Relaxed structures: Sb2SeTe2

Sheets with different numbers of (001) layers were taken from layered Sb2SeTe2, stacked as in the bulk. Indices refer to the conventional cell of the ordered crystal (P1). On the hexagonal axes of the simpler crystal in which Se and Te aren't told apart, (001) is of the type {0001}. Each sheet stands free in vacuum, and its atoms and in-plane lattice relaxed.

Sb2SeTe2 (Pm), relaxed in PBE+D3(BJ) (VASP):
{"group": "Pm", "cell": {"a": 7.257, "b": 4.192, "c": 10.064, "beta": 103.94}, "sites": [["Sb", "1a", 0.3912, 0, 0.1927], ["Sb", "1a", 0.6131, 0, 0.7993], ["Sb", "1b", 0.0875, 0.5, 0.8097], ["Sb", "1b", 0.903, 0.5, 0.1888], ["Se", "1a", 0.998, 0, 0.9991], ["Se", "1b", 0.7177, 0.5, 0.6423], ["Te", "1a", 0.2076, 0, 0.6354], ["Te", "1a", 0.7862, 0, 0.3643], ["Te", "1b", 0.2957, 0.5, 0.3758], ["Te", "1b", 0.5, 0.5, 0.9927]]}

A sheet of Sb2SeTe2 (Pm), 1 layer, relaxed in PBE+D3(BJ) (VASP):
10
Lattice="7.2034 0 0 0 4.1628 0 0 0 20.3286" pbc="T T F"
Te 6.01 2.081 6.489
Te 2.376 0 6.655
Sb 4.849 0 8.27
Sb 1.137 2.081 8.402
Se 0.002 0 10.239
Te 3.603 2.081 10.248
Sb 6.106 2.081 12.128
Sb 2.322 0 12.174
Se 1.187 2.081 13.705
Te 4.824 0 13.83

A sheet of Sb2SeTe2 (Pm), 2 layers, relaxed in PBE+D3(BJ) (VASP):
20
Lattice="7.2245 -0.0002 0 -0.0001 4.1759 0 0 0 30.7759" pbc="T T F"
Te 6.03 2.089 6.81
Te 2.396 0.001 6.965
Sb 4.873 0.001 8.587
Sb 1.151 2.089 8.699
Se 0.011 0.001 10.521
Te 3.616 2.089 10.565
Sb 6.141 2.089 12.399
Sb 2.329 0.001 12.477
Se 1.196 2.089 14.024
Te 4.854 0 14.105
Te 3.604 2.087 16.662
Te 0.027 4.175 16.79
Sb 5.986 2.087 18.521
Sb 2.474 4.175 18.466
Te 1.209 2.087 20.406
Se 4.847 4.175 20.376
Sb 3.734 2.087 22.255
Sb 7.157 4.175 22.328
Se 6.017 2.087 23.842
Te 2.453 4.175 23.957
